Relaxed structures: SiGe2N4

Shear strain was applied to SiGe2N4 between [001] and [010]. The strain is the decrease of the right angle between them, in hundredths of a radian. Indices refer to the conventional cell of the ordered crystal (P21/m). On the hexagonal axes of the simpler crystal in which Si and Ge aren't told apart, [001] is of the type <11-20> and [010] is of the type <0001>. Only the atoms relaxed in the strained cells.

SiGe2N4 (P21/m), +2.25% shear strain between [001] and [010], relaxed in PBEsol (GPAW):
{"group": "P-1", "cell": {"a": 3.035, "b": 7.913, "c": 7.944, "alpha": 60.49, "beta": 88.71, "gamma": 89.37}, "sites": [["Ge", "2i", 0.2425, 0.1652, 0.2396], ["Ge", "2i", 0.2534, 0.5944, 0.1753], ["N", "2i", 0.2409, 0.3285, 0.974], ["N", "2i", 0.2511, 0.6991, 0.3407], ["N", "2i", 0.2549, 0.3297, 0.3419], ["N", "2i", 0.2569, 0.9854, 0.6927], ["Si", "2i", 0.2541, 0.2372, 0.5904]]}

SiGe2N4 (P21/m), +4.5% shear strain between [001] and [010], relaxed in PBEsol (GPAW):
{"group": "P-1", "cell": {"a": 3.036, "b": 7.914, "c": 7.946, "alpha": 60.48, "beta": 87.42, "gamma": 88.73}, "sites": [["Ge", "2i", 0.235, 0.165, 0.2395], ["Ge", "2i", 0.2569, 0.5945, 0.1754], ["N", "2i", 0.2317, 0.3281, 0.974], ["N", "2i", 0.2521, 0.6986, 0.3412], ["N", "2i", 0.2599, 0.3295, 0.3414], ["N", "2i", 0.2638, 0.9857, 0.6929], ["Si", "2i", 0.2583, 0.2375, 0.5899]]}

SiGe2N4 (P21/m), +6.75% shear strain between [001] and [010], relaxed in PBEsol (GPAW):
{"group": "P-1", "cell": {"a": 3.037, "b": 7.914, "c": 7.948, "alpha": 60.48, "beta": 86.13, "gamma": 88.1}, "sites": [["Ge", "2i", 0.2271, 0.1648, 0.2394], ["Ge", "2i", 0.2607, 0.5945, 0.1754], ["N", "2i", 0.2223, 0.3275, 0.974], ["N", "2i", 0.253, 0.6978, 0.3421], ["N", "2i", 0.265, 0.3293, 0.3406], ["N", "2i", 0.271, 0.9861, 0.6932], ["Si", "2i", 0.2626, 0.2379, 0.5893]]}
